Relaxed structures: PdTeSe

The amount of P in PdTeSe was varied, by putting it in place of one Se atom in cells of 27, 18 and 12 atoms. In each cell the atoms and the lattice relaxed.

PdTeSe (P3m1), relaxed in PBEsol (Quantum ESPRESSO):
{"group": "P3m1", "cell": {"a": 3.905, "c": 4.879}, "sites": [["Pd", "1c", "2/3", "1/3", 0.987], ["Se", "1a", 0, 0, 0.7338], ["Te", "1b", "1/3", "2/3", 0.2792]]}

P substituting for Se in PdTeSe (P3m1), 11.1% P, relaxed in PBEsol (Quantum ESPRESSO):
{"group": "R3m", "cell": {"a": 11.7, "c": 14.489}, "sites": [["P", "3a", 0, 0, 0.3636], ["Pd", "9b", 0.1089, 0.2178, 0.4367], ["Pd", "9b", 0.1091, 0.5546, 0.4408], ["Pd", "9b", 0.1109, 0.2217, 0.1069], ["Se", "3a", 0, 0, 0.0226], ["Se", "3a", 0, 0, 0.6912], ["Se", "18c", 0.0001, 0.3323, 0.021], ["Te", "9b", 0.218, 0.109, 0.2075], ["Te", "9b", 0.2204, 0.1102, 0.5361], ["Te", "9b", 0.2216, 0.4431, 0.5375]]}

P substituting for Se in PdTeSe (P3m1), 16.7% P, relaxed in PBEsol (Quantum ESPRESSO):
{"group": "P31m", "cell": {"a": 6.738, "c": 9.667}, "sites": [["P", "1a", 0, 0, 0.3792], ["Pd", "3c", 0, 0.327, 0.4883], ["Pd", "3c", 0, 0.3354, 0.9951], ["Se", "1a", 0, 0, 0.8687], ["Se", "2b", "1/3", "2/3", 0.3619], ["Se", "2b", "1/3", "2/3", 0.8664], ["Te", "3c", 0, 0.6678, 0.6371], ["Te", "3c", 0, 0.673, 0.1448]]}

P substituting for Se in PdTeSe (P3m1), 25% P, relaxed in PBEsol (Quantum ESPRESSO):
12
Lattice="-1.9163 3.3908 4.7902 1.9784 -3.355 4.7902 7.7753 -0.0082 0.0483" pbc="T T T"
Te 0.029 0.022 3.433
Te 4.014 0.069 3.397
Pd 1.936 -1.131 4.875
Pd 5.896 -1.124 4.923
Pd 0.026 2.264 4.883
Pd 3.921 2.295 4.923
P 7.732 -2.282 6.017
Se 3.896 -2.223 6.096
Se 1.97 1.112 6.096
Se 5.864 1.137 6.151
Te 0.065 0.031 8.223
Te 3.961 0.039 8.288

P substituting for Se in PdTeSe (P3m1), 25% P, relaxed in r2SCAN (VASP):
12
Lattice="-1.8775 3.4393 4.928 2.0397 -3.3456 4.928 7.8953 0.0351 0.1299" pbc="T T T"
Te 4.242 0.187 3.473
Te 0.122 0.036 3.631
Pd 2.02 -1.095 5.024
Pd 0.096 2.317 5.027
Pd 6.019 -1.07 5.086
Pd 4.041 2.355 5.086
Se 3.965 -2.174 6.24
Se 2.059 1.128 6.24
P 7.727 -2.324 6.269
Se 6.014 1.21 6.373
Te 0.174 0.134 8.559
Te 4.133 0.124 8.632
